Relaxed structures: MgZnBi4O12

Biaxial strain was applied to MgZnBi4O12 in the (001) plane. Positive strain is tensile. Indices refer to the conventional cell of the ordered crystal (Pm). The atoms and the rest of the lattice relaxed, so that the only stress is the imposed one.

MgZnBi4O12 (Pm), -1.6% biaxial strain in the (001) plane, relaxed in PBEsol:
{"group": "Pm", "cell": {"a": 5.259, "b": 7.728, "c": 5.783, "beta": 90.23}, "sites": [["Bi", "2c", 0.4907, 0.2531, 0.2399], ["Bi", "2c", 0.9879, 0.2473, 0.7618], ["Mg", "1a", 0.9643, 0, 0.3302], ["O", "1a", 0.1247, 0, 0.6746], ["O", "1a", 0.3262, 0, 0.206], ["O", "1b", 0.6289, 0.5, 0.3247], ["O", "1b", 0.8182, 0.5, 0.7918], ["O", "2c", 0.2119, 0.3309, 0.4803], ["O", "2c", 0.3359, 0.3221, 0.9206], ["O", "2c", 0.715, 0.1671, 0.5181], ["O", "2c", 0.8382, 0.1792, 0.0808], ["Zn", "1b", 0.4581, 0.5, 0.6695]]}

MgZnBi4O12 (Pm), -0.8% biaxial strain in the (001) plane, relaxed in PBEsol:
{"group": "Pm", "cell": {"a": 5.301, "b": 7.791, "c": 5.755, "beta": 90.21}, "sites": [["Bi", "2c", 0.4914, 0.2525, 0.2405], ["Bi", "2c", 0.9888, 0.2479, 0.7611], ["Mg", "1a", 0.9644, 0, 0.3284], ["O", "1a", 0.1206, 0, 0.6747], ["O", "1a", 0.3277, 0, 0.2073], ["O", "1b", 0.6242, 0.5, 0.3256], ["O", "1b", 0.8202, 0.5, 0.7909], ["O", "2c", 0.2127, 0.331, 0.48], ["O", "2c", 0.3353, 0.3221, 0.921], ["O", "2c", 0.7161, 0.167, 0.518], ["O", "2c", 0.8373, 0.1793, 0.0801], ["Zn", "1b", 0.459, 0.5, 0.6716]]}

MgZnBi4O12 (Pm), +0.8% biaxial strain in the (001) plane, relaxed in PBEsol:
{"group": "Pm", "cell": {"a": 5.387, "b": 7.917, "c": 5.693, "beta": 90.14}, "sites": [["Bi", "2c", 0.4927, 0.2513, 0.2417], ["Bi", "2c", 0.9907, 0.2491, 0.7598], ["Mg", "1a", 0.9648, 0, 0.3252], ["O", "1a", 0.1129, 0, 0.6745], ["O", "1a", 0.3309, 0, 0.2092], ["O", "1b", 0.6148, 0.5, 0.329], ["O", "1b", 0.8249, 0.5, 0.7902], ["O", "2c", 0.2124, 0.3308, 0.4778], ["O", "2c", 0.3355, 0.3218, 0.9207], ["O", "2c", 0.7172, 0.1668, 0.5189], ["O", "2c", 0.8363, 0.1799, 0.0793], ["Zn", "1b", 0.4616, 0.5, 0.6756]]}

MgZnBi4O12 (Pm), +1.6% biaxial strain in the (001) plane, relaxed in PBEsol:
{"group": "Pm", "cell": {"a": 5.43, "b": 7.979, "c": 5.66, "beta": 90.11}, "sites": [["Bi", "2c", 0.4932, 0.2507, 0.2423], ["Bi", "2c", 0.9916, 0.2497, 0.7591], ["Mg", "1a", 0.965, 0, 0.3236], ["O", "1a", 0.1092, 0, 0.6742], ["O", "1a", 0.3325, 0, 0.2099], ["O", "1b", 0.6101, 0.5, 0.3311], ["O", "1b", 0.8275, 0.5, 0.7901], ["O", "2c", 0.2116, 0.3306, 0.4761], ["O", "2c", 0.336, 0.3216, 0.9202], ["O", "2c", 0.7175, 0.1667, 0.5197], ["O", "2c", 0.8361, 0.1803, 0.0792], ["Zn", "1b", 0.463, 0.5, 0.6779]]}

MgZnBi4O12 (Pm), +1.6% biaxial strain in the (001) plane, other dimensions held, relaxed in PBEsol:
{"group": "Pm", "cell": {"a": 5.43, "b": 7.979, "c": 5.724, "beta": 90.18}, "sites": [["Bi", "2c", 0.4927, 0.2513, 0.242], ["Bi", "2c", 0.9905, 0.2493, 0.7593], ["Mg", "1a", 0.9641, 0, 0.3231], ["O", "1a", 0.108, 0, 0.6745], ["O", "1a", 0.3314, 0, 0.2126], ["O", "1b", 0.6106, 0.5, 0.3283], ["O", "1b", 0.8244, 0.5, 0.7863], ["O", "2c", 0.2176, 0.3305, 0.4829], ["O", "2c", 0.3332, 0.3216, 0.9234], ["O", "2c", 0.7217, 0.1676, 0.5144], ["O", "2c", 0.8344, 0.1804, 0.0769], ["Zn", "1b", 0.4607, 0.5, 0.6774]]}
